Computed properties of Hf4BiAsP2 (P-6m2)

The starting structure is a calculated one from the Open Quantum Materials Database.

Method
Structure relaxed by r2SCAN in our DFT code. Relaxed separately: PBEsol (our DFT code) and the machine-learned potential MACE-MPA-0.

Computing times, on virtual CPUs of a shared AMD EPYC server
Method | k-points | One run
r2SCAN (our DFT code) | 12×12×3 | 66 s on 2 CPUs
r2SCAN (VASP) | 12×12×3 | not given
PBEsol (our DFT code) | 12×12×3 | 60 s on 1 CPU
HSE06 (our DFT code) | 11×11×3 | 51 s on 12 CPUs
HISS (our DFT code) | 11×11×3 | 79 s on 12 CPUs
MACE-MPA-0 | n/a | under 1 s on 1 CPU
One run is the wall time to compute the 8-atom cell from scratch, at fixed geometry with those k-points, plus any analysis of its bands, orbitals and charges, which differs between methods.

The formation energy's elemental references include orthorhombic P. The density of states is a broadened average over interpolated bands, and can be 20% or more from the value at the Fermi level itself.

Properties
Property | r2SCAN | PBEsol | MACE-MPA-0
Formation energy (eV/atom) | −1.128 | −1.075 | −1.000
Volume per atom (Å³) | 19.96 | 19.48 | 20.09
Bulk modulus (GPa) | n/a | 134 | 130
Density of states at E_F (states/eV per atom) | 0.22 | 0.21 | n/a
Shear modulus (GPa) | n/a | 77 | 72
Debye temperature from elasticity (K) | n/a | 321 | 313
Highest phonon at Γ (cm⁻¹) | n/a | 389 | 343

It has no band gap in r2SCAN, and the states at the Fermi level are mainly Hf d. It has none in HSE06 or HISS either.

Stability
At 0 K, PBEsol finds no imaginary vibration at the zone centre.

Structure
The crystal is hexagonal (P-6m2). Its primitive cell in POSCAR format:
Hf4BiAsP2
1.0
3.7701 0 0
-1.885 3.265 0
0 0 12.9697
P As Hf Bi
2 1 4 1
Direct
0.6667 0.3333 0.2613
0.6667 0.3333 0.7387
0.3333 0.6667 0.5
0 0 0.3678
0 0 0.6322
0.3333 0.6667 0.1586
0.3333 0.6667 0.8414
0 0 0